Tetragonal FeCoCdPb from first principles

FeCoCdPb was built from FeNiHgPb (P4mm; itself made from NiAl by substitution) by replacing Hg by Cd, then replacing Ni by Co.

How was it computed?
We optimised the atoms and lattice with plane-wave PBEsol in VASP, keeping the symmetry. For comparison we relaxed it with the machine-learned potential SevenNet-l3i5.

Computing times, on virtual CPUs of a shared Intel Xeon server
Method | k-points | One run
PBEsol (VASP) | 12×12×6 | 3.7 min on 1 CPU
SevenNet-l3i5 | n/a | under 1 s on 1 CPU
One run is the wall time to compute the 4-atom cell from scratch, at fixed geometry with those k-points, plus any analysis of its bands, orbitals and charges, which differs between methods.

A machine-learned potential finds that this structure, once disturbed, distorts and gains at least 198 meV per atom. The Fermi velocity is from interpolated bands, which at times puts it 10 to 20% too low. The density of states is a broadened average over interpolated bands, and can be 20% or more from the value at the Fermi level itself. Bulk FeCoCdPb was computed with parallel spins. At its relaxed geometry under PBEsol, one antiparallel start ends within 15 meV per magnetic atom, so the true order is left open.

Where are the atoms?
The crystal is tetragonal (P4mm). Its primitive cell in POSCAR format:
FeCoCdPb
1.0
3.1767 0 0
0 3.1767 0
0 0 6.4048
Fe Co Cd Pb
1 1 1 1
Direct
0 0 0.5091
0 0 0.9975
0.5 0.5 0.7561
0.5 0.5 0.2374

What does the calculation predict?
Property | PBEsol | SevenNet-l3i5
Formation energy (eV/atom) | 0.520 | 0.463
Spin moment per atom (μB) | 0.86 | n/a
Volume per atom (Å³) | 16.16 | 16.98
Bulk modulus (GPa) | n/a | 96
Density of states at E_F (states/eV per atom) | 1.09 | n/a
Mean Fermi velocity (10⁵ m/s) | 2.6 | n/a

It has no band gap in PBEsol, and the states at the Fermi level are mainly Fe d and Co d.

What is known of its stability?
At 0 K, SevenNet-l3i5 finds a vibration that is very soft or unstable. In PBEsol it is unstable against its elements.